Relaxed structures: ZnSiN2

In ZnSiN2, one Si atom in 8 was replaced by In, Sn or Sb. All runs used one cell of 32 atoms, in which the atoms and the lattice relaxed.

ZnSiN2 (Pna21), relaxed in r2SCAN:
{"group": "Pna2_1", "cell": {"a": 5.235, "b": 6.253, "c": 5.022}, "sites": [["N", "4a", 0.0555, 0.5988, 0.3466], ["N", "4a", 0.1076, 0.1519, 0.4052], ["Si", "4a", 0.0727, 0.6251, 0.0007], ["Zn", "4a", 0.0837, 0.1245, 0.9997]]}

ZnSiN2 (Pna21), relaxed in r2SCAN+rVV10:
{"group": "Pna2_1", "cell": {"a": 5.224, "b": 6.241, "c": 5.014}, "sites": [["N", "4a", 0.0558, 0.5991, 0.3468], ["N", "4a", 0.1073, 0.1516, 0.4049], ["Si", "4a", 0.0729, 0.6251, 0.0007], ["Zn", "4a", 0.0834, 0.1245, 0.9999]]}

In substituting for Si in ZnSiN2 (Pna21), 1 in 8, spin-polarized, relaxed in r2SCAN:
32
Lattice="-5.309 0.0015 -5.0875 5.3214 -0.0097 -5.1006 0.0129 -6.3095 -5.0991" pbc="T T T"
N 0.596 -5.33 -13.207
Si -0.369 -3.955 -12.654
N -3.016 -5.658 -11
N 2.376 -5.731 -10.997
N -0.265 -3.805 -10.905
Zn 0.484 -5.528 -10.203
Zn -2.158 -3.98 -10.199
Zn 3.097 -3.98 -10.189
Si 0.414 -2.377 -10.155
N 0.305 -2.555 -8.4
N 0.598 -5.37 -8.185
N -2.095 -4.122 -8.166
N 3.27 -4.151 -8.128
Si 2.271 -5.53 -7.678
Si -0.401 -4.005 -7.692
Zn 2.268 -2.384 -7.702
Zn -0.468 -0.779 -7.694
Si -3.04 -5.517 -7.644
Zn -3.073 -2.375 -7.59
N -0.431 -4.016 -5.977
N 2.406 -2.233 -5.708
N -0.723 -0.705 -5.705
N -3.215 -2.197 -5.524
N 4.819 -0.939 -5.524
Zn 0.445 -5.514 -5.063
In 0.426 -2.35 -5.092
Si 3.122 -0.792 -5.108
Si -2.33 -0.736 -5.096
N 2.932 -0.634 -3.363
N -2.371 -0.593 -3.349
N 0.303 -2.491 -3.032
Zn -0.462 -0.751 -2.49

In substituting for Si in ZnSiN2 (Pna21), 1 in 8, spin-polarized, relaxed in PBEsol:
32
Lattice="-5.3068 0.0034 -5.0877 5.3184 -0.0117 -5.1 0.0148 -6.291 -5.099" pbc="T T T"
N 0.59 -5.325 -13.218
Si -0.372 -3.945 -12.657
N 2.368 -5.707 -10.99
N -3.017 -5.631 -10.994
N -0.27 -3.802 -10.903
Zn 0.487 -5.511 -10.196
Zn -2.156 -3.97 -10.195
Zn 3.094 -3.968 -10.185
Si 0.418 -2.369 -10.158
N 0.312 -2.537 -8.396
N 0.592 -5.363 -8.189
N -2.1 -4.099 -8.173
N 3.261 -4.131 -8.138
Si 2.268 -5.515 -7.675
Si -0.403 -3.99 -7.691
Zn 2.264 -2.378 -7.699
Zn -0.469 -0.779 -7.689
Si -3.041 -5.5 -7.645
Zn -3.069 -2.367 -7.586
N -0.439 -4.009 -5.969
N 2.405 -2.238 -5.715
N -0.708 -0.7 -5.71
N -3.205 -2.197 -5.534
N 4.819 -0.931 -5.535
Zn 0.451 -5.497 -5.062
In 0.426 -2.344 -5.088
Si 3.12 -0.792 -5.107
Si -2.319 -0.732 -5.098
N 2.935 -0.642 -3.357
N -2.36 -0.599 -3.343
N 0.312 -2.476 -3.027
Zn -0.464 -0.748 -2.488

In substituting for Si in ZnSiN2 (Pna21), 1 in 8, spin-polarized, relaxed in r2SCAN+rVV10:
32
Lattice="-5.297 0.0011 -5.0779 5.3102 -0.0093 -5.0918 0.0128 -6.2951 -5.09" pbc="T T T"
N 0.593 -5.32 -13.186
Si -0.369 -3.946 -12.632
N 2.369 -5.716 -10.975
N -3.01 -5.644 -10.979
N -0.266 -3.798 -10.885
Zn 0.484 -5.516 -10.183
Zn -2.155 -3.973 -10.18
Zn 3.089 -3.971 -10.17
Si 0.415 -2.371 -10.138
N 0.307 -2.547 -8.384
N 0.595 -5.36 -8.172
N -2.093 -4.111 -8.153
N 3.261 -4.141 -8.116
Si 2.265 -5.518 -7.665
Si -0.4 -3.995 -7.678
Zn 2.264 -2.38 -7.689
Zn -0.463 -0.778 -7.681
Si -3.035 -5.505 -7.63
Zn -3.063 -2.37 -7.575
N -0.432 -4.007 -5.964
N 2.403 -2.23 -5.701
N -0.719 -0.702 -5.697
N -3.206 -2.195 -5.516
N 4.811 -0.934 -5.516
Zn 0.444 -5.499 -5.052
In 0.427 -2.344 -5.082
Si 3.117 -0.791 -5.099
Si -2.323 -0.736 -5.086
N 2.926 -0.635 -3.356
N -2.364 -0.593 -3.341
N 0.303 -2.483 -3.025
Zn -0.461 -0.748 -2.485

Sn substituting for Si in ZnSiN2 (Pna21), 1 in 8, relaxed in r2SCAN:
32
Lattice="-5.3137 0.0069 -5.0799 5.3138 -0.0088 -5.08 0.0094 -6.3085 -5.0812" pbc="T T T"
N 0.587 -5.327 -13.172
Si -0.381 -3.959 -12.625
N -3.013 -5.66 -10.964
N 2.365 -5.726 -10.958
N -0.27 -3.789 -10.89
Zn 0.475 -5.505 -10.167
Zn -2.161 -3.981 -10.169
Zn 3.068 -3.982 -10.159
Si 0.398 -2.368 -10.132
N 0.296 -2.545 -8.375
N 0.587 -5.36 -8.143
N -2.094 -4.12 -8.133
N 3.261 -4.144 -8.097
Si -0.406 -3.99 -7.663
Zn 2.259 -2.381 -7.686
Zn -0.476 -0.759 -7.683
Si -3.043 -5.515 -7.623
Si 2.263 -5.526 -7.635
Zn -3.065 -2.371 -7.566
N -0.417 -3.967 -5.934
N 2.332 -2.232 -5.659
N -0.692 -0.757 -5.664
N -3.224 -2.186 -5.518
N 4.788 -0.951 -5.513
Zn 0.452 -5.535 -5.061
Sn 0.406 -2.348 -5.083
Si 3.103 -0.789 -5.088
Si -2.325 -0.73 -5.091
N -2.367 -0.594 -3.34
N 2.924 -0.631 -3.343
N 0.305 -2.498 -3.074
Zn -0.469 -0.745 -2.481

Sn substituting for Si in ZnSiN2 (Pna21), 1 in 8, relaxed in PBEsol:
32
Lattice="-5.3126 0.0071 -5.0803 5.3137 -0.0092 -5.0815 0.0102 -6.2901 -5.0823" pbc="T T T"
N 0.582 -5.322 -13.185
Si -0.384 -3.95 -12.63
N 2.357 -5.701 -10.954
N -3.014 -5.634 -10.96
N -0.274 -3.787 -10.889
Zn 0.478 -5.488 -10.163
Zn -2.158 -3.97 -10.166
Zn 3.069 -3.969 -10.157
Si 0.402 -2.361 -10.137
N 0.304 -2.528 -8.373
N 0.581 -5.354 -8.15
N -2.1 -4.098 -8.14
N 3.255 -4.124 -8.11
Si -0.408 -3.977 -7.665
Zn 2.256 -2.375 -7.684
Zn -0.476 -0.759 -7.681
Si -3.045 -5.498 -7.624
Si 2.262 -5.51 -7.637
Zn -3.064 -2.364 -7.565
N -0.424 -3.963 -5.929
N 2.337 -2.235 -5.668
N -0.683 -0.746 -5.672
N -3.215 -2.188 -5.528
N 4.793 -0.941 -5.525
Zn 0.456 -5.518 -5.06
Sn 0.41 -2.342 -5.082
Si 3.105 -0.786 -5.089
Si -2.319 -0.728 -5.091
N -2.358 -0.602 -3.334
N 2.929 -0.639 -3.338
N 0.313 -2.483 -3.069
Zn -0.472 -0.742 -2.48

Sn substituting for Si in ZnSiN2 (Pna21), 1 in 8, relaxed in r2SCAN+rVV10:
32
Lattice="-5.3024 0.0071 -5.0708 5.3028 -0.009 -5.0712 0.0098 -6.2944 -5.0722" pbc="T T T"
N 0.584 -5.317 -13.15
Si -0.381 -3.95 -12.603
N 2.359 -5.712 -10.937
N -3.008 -5.645 -10.944
N -0.27 -3.783 -10.87
Zn -2.158 -3.973 -10.15
Zn 0.474 -5.493 -10.148
Zn 3.06 -3.973 -10.139
Si 0.398 -2.363 -10.115
N 0.297 -2.537 -8.359
N 0.584 -5.35 -8.131
N -2.092 -4.108 -8.12
N 3.252 -4.134 -8.085
Zn 2.255 -2.377 -7.673
Zn -0.473 -0.758 -7.67
Si -3.037 -5.502 -7.609
Si 2.258 -5.514 -7.622
Si -0.406 -3.981 -7.65
Zn -3.056 -2.366 -7.552
N -0.418 -3.959 -5.922
N 2.33 -2.229 -5.652
N -0.688 -0.753 -5.656
N -3.214 -2.183 -5.51
N 4.781 -0.947 -5.505
Zn 0.451 -5.522 -5.05
Sn 0.406 -2.343 -5.073
Si 3.098 -0.787 -5.079
Si -2.319 -0.728 -5.082
N -2.36 -0.594 -3.332
N 2.918 -0.632 -3.336
N 0.306 -2.491 -3.067
Zn -0.467 -0.742 -2.476

Sn substituting for Si in ZnSiN2 (Pna21), 1 in 8, relaxed in HSE06:
32
Lattice="-5.3174 0.0063 -5.0762 5.3174 -0.0084 -5.0762 0.0088 -6.32 -5.0776" pbc="T T T"
N 0.591 -5.333 -13.159
Si -0.379 -3.966 -12.617
N -3.011 -5.673 -10.957
N 2.369 -5.74 -10.951
N -0.266 -3.793 -10.883
Zn 0.474 -5.516 -10.163
Zn -2.16 -3.986 -10.165
Zn 3.073 -3.992 -10.154
Si 0.396 -2.372 -10.124
N 0.292 -2.552 -8.369
N 0.59 -5.367 -8.134
N 3.266 -4.155 -8.088
N -2.093 -4.131 -8.123
Si -0.404 -3.998 -7.658
Zn 2.259 -2.387 -7.682
Zn -0.479 -0.757 -7.68
Si -3.043 -5.524 -7.618
Si 2.267 -5.535 -7.63
Zn -3.072 -2.376 -7.562
N -0.411 -3.967 -5.929
N -0.693 -0.767 -5.653
N 2.324 -2.232 -5.648
N -3.229 -2.187 -5.51
N 4.787 -0.956 -5.505
Zn 0.453 -5.547 -5.063
Sn 0.402 -2.353 -5.081
Si 3.102 -0.792 -5.084
Si -2.328 -0.732 -5.087
N -2.371 -0.593 -3.338
N 2.922 -0.629 -3.341
N 0.301 -2.506 -3.079
Zn -0.47 -0.746 -2.481

Sb substituting for Si in ZnSiN2 (Pna21), 1 in 8, spin-polarized, relaxed in r2SCAN:
32
Lattice="-5.3427 0.0584 -5.0742 5.3673 0.0049 -5.0998 0.0441 -6.2485 -5.0479" pbc="T T T"
N 0.658 -5.236 -13.153
Si -0.353 -3.904 -12.603
N -3.035 -5.554 -10.937
N 2.452 -5.647 -10.943
N -0.237 -3.739 -10.868
Zn 3.162 -3.895 -10.152
Zn 0.527 -5.444 -10.137
Zn -2.12 -3.926 -10.129
Si 0.422 -2.305 -10.135
N 0.337 -2.474 -8.379
N 0.617 -5.278 -8.097
N 3.324 -4.124 -8.099
N -2.057 -4.04 -8.077
Zn 2.316 -2.35 -7.722
Zn -0.476 -0.709 -7.729
Si 2.303 -5.477 -7.617
Si -3.02 -5.437 -7.585
Si -0.36 -3.89 -7.624
Zn -3.079 -2.313 -7.548
N -0.335 -3.781 -5.871
N -0.789 -0.696 -5.751
N 2.464 -2.264 -5.721
N -3.258 -2.151 -5.507
N 4.85 -0.917 -5.512
Si 3.154 -0.78 -5.11
Si -2.382 -0.685 -5.104
Zn 0.482 -5.427 -5.03
Sb 0.498 -2.14 -5.035
N -2.373 -0.565 -3.351
N 2.935 -0.641 -3.365
N 0.294 -2.505 -3.034
Zn -0.476 -0.726 -2.464

Sb substituting for Si in ZnSiN2 (Pna21), 1 in 8, spin-polarized, relaxed in PBEsol:
32
Lattice="-5.3331 0.051 -5.078 5.3608 0.0048 -5.1068 0.0413 -6.242 -5.0578" pbc="T T T"
N 0.646 -5.243 -13.18
Si -0.359 -3.904 -12.616
N 2.433 -5.636 -10.953
N -3.026 -5.545 -10.949
N -0.241 -3.746 -10.875
Zn 3.152 -3.896 -10.163
Si 0.428 -2.305 -10.151
Zn 0.53 -5.435 -10.146
Zn -2.119 -3.922 -10.14
N 0.342 -2.47 -8.386
N 0.609 -5.289 -8.12
N 3.309 -4.11 -8.122
N -2.067 -4.032 -8.101
Zn 2.31 -2.346 -7.732
Zn -0.472 -0.717 -7.728
Si 2.297 -5.472 -7.632
Si -3.024 -5.434 -7.598
Si -0.367 -3.896 -7.643
Zn -3.074 -2.316 -7.553
N -0.355 -3.812 -5.885
N -0.755 -0.686 -5.75
N 2.464 -2.258 -5.743
N -3.238 -2.158 -5.52
N 4.852 -0.906 -5.529
Si 3.154 -0.775 -5.117
Si -2.363 -0.687 -5.107
Zn 0.484 -5.428 -5.035
Sb 0.495 -2.173 -5.045
N 2.936 -0.651 -3.366
N -2.361 -0.573 -3.348
N 0.297 -2.487 -3.017
Zn -0.48 -0.724 -2.464

Sb substituting for Si in ZnSiN2 (Pna21), 1 in 8, spin-polarized, relaxed in r2SCAN+rVV10:
32
Lattice="-5.3312 0.0594 -5.0651 5.3561 0.0053 -5.0909 0.0447 -6.2329 -5.038" pbc="T T T"
N 0.656 -5.224 -13.131
Si -0.354 -3.894 -12.58
N 2.447 -5.63 -10.921
N -3.031 -5.538 -10.915
N -0.238 -3.731 -10.847
Zn 0.527 -5.431 -10.117
Zn -2.116 -3.917 -10.109
Zn 3.155 -3.883 -10.132
Si 0.422 -2.298 -10.117
N 0.339 -2.465 -8.362
N 0.614 -5.266 -8.083
N 3.316 -4.112 -8.087
N -2.054 -4.027 -8.063
Zn 2.312 -2.345 -7.709
Zn -0.473 -0.707 -7.717
Si 2.297 -5.464 -7.603
Si -3.014 -5.423 -7.571
Si -0.359 -3.879 -7.609
Zn -3.07 -2.307 -7.534
N -0.335 -3.77 -5.858
N 2.46 -2.261 -5.713
N -0.786 -0.691 -5.744
N -3.249 -2.148 -5.498
N 4.842 -0.912 -5.504
Si 3.148 -0.777 -5.101
Si -2.376 -0.683 -5.095
Zn 0.48 -5.411 -5.019
Sb 0.5 -2.131 -5.025
N 2.929 -0.642 -3.358
N -2.365 -0.565 -3.343
N 0.295 -2.497 -3.027
Zn -0.475 -0.723 -2.459

Sb substituting for Si in ZnSiN2 (Pna21), 1 in 8, spin-polarized, relaxed in HSE06:
32
Lattice="-5.3467 0.0596 -5.0687 5.372 0.0037 -5.0949 0.0459 -6.2584 -5.0428" pbc="T T T"
N 0.665 -5.241 -13.137
Si -0.349 -3.91 -12.593
N 2.46 -5.659 -10.933
N -3.032 -5.566 -10.926
N -0.231 -3.742 -10.861
Zn 0.53 -5.453 -10.129
Zn -2.115 -3.933 -10.122
Zn 3.171 -3.902 -10.146
Si 0.42 -2.307 -10.125
N 0.334 -2.48 -8.37
N 0.622 -5.282 -8.083
N 3.332 -4.134 -8.089
N -2.053 -4.049 -8.062
Zn 2.317 -2.356 -7.715
Zn -0.479 -0.707 -7.724
Si 2.308 -5.485 -7.609
Si -3.019 -5.445 -7.578
Si -0.356 -3.895 -7.614
Zn -3.083 -2.316 -7.541
N -0.324 -3.774 -5.862
N 2.456 -2.269 -5.706
N -0.793 -0.709 -5.738
N -3.265 -2.151 -5.497
N 4.849 -0.924 -5.504
Si 3.151 -0.784 -5.104
Si -2.386 -0.688 -5.098
Zn 0.485 -5.437 -5.029
Sb 0.5 -2.138 -5.032
N 2.933 -0.64 -3.362
N -2.377 -0.563 -3.347
N 0.291 -2.513 -3.046
Zn -0.477 -0.727 -2.464
